Relaxed structures: Au2AgSn

Films of Au2AgSn with (11-20) faces were cut to different thicknesses. Each has the bulk's composition, and bare surfaces. The in-plane lattice was held at the bulk's, and all atoms relaxed.

Au2AgSn (P-6m2), relaxed in LDA (Quantum ESPRESSO):
{"group": "P-6m2", "cell": {"a": 4.151, "c": 5.467}, "sites": [["Ag", "1f", "2/3", "1/3", 0.5], ["Au", "2g", 0, 0, 0.2534], ["Sn", "1c", "1/3", "2/3", 0]]}

The (11-20) surface of Au2AgSn (P-6m2), 4.2 Å film, relaxed in LDA (Quantum ESPRESSO):
8
Lattice="5.4694 0 0 0 7.1872 0 0 0 15.0778" pbc="T T F"
Sn 0 1.243 6.539
Au 1.364 3.618 6.494
Au 4.105 3.618 6.494
Ag 2.735 5.895 6.702
Ag 2.735 2.301 8.375
Sn 0 4.837 8.539
Au 1.364 0.025 8.584
Au 4.105 0.025 8.584

The (11-20) surface of Au2AgSn (P-6m2), 6.2 Å film, relaxed in LDA (Quantum ESPRESSO):
12
Lattice="5.4694 0 0 0 7.1872 0 0 0 17.1556" pbc="T T F"
Sn 0 1.171 6.422
Au 1.366 3.544 6.494
Au 4.104 3.544 6.494
Ag 2.735 5.831 6.822
Au 1.378 0.177 8.578
Au 4.092 0.177 8.578
Ag 2.735 2.503 8.578
Sn 0 4.898 8.578
Ag 2.735 5.831 10.333
Sn 0 1.171 10.734
Au 1.366 3.544 10.662
Au 4.104 3.544 10.662

The (11-20) surface of Au2AgSn (P-6m2), 8.3 Å film, relaxed in LDA (Quantum ESPRESSO):
16
Lattice="5.4694 0 0 0 7.1872 0 0 0 19.2334" pbc="T T F"
Sn 0 1.796 5.97
Ag 2.735 5.39 6.674
Au 1.39 0.339 7.822
Au 4.079 0.339 7.822
Au 1.391 3.255 7.82
Au 4.079 3.255 7.82
Sn 0 5.389 8.971
Ag 2.735 5.393 9.376
Ag 2.735 1.799 9.858
Sn 0 1.795 10.262
Au 1.39 3.932 11.411
Au 4.079 3.932 11.411
Au 1.391 6.849 11.413
Au 4.079 6.849 11.413
Ag 2.735 1.796 12.559
Sn 0 5.39 13.264
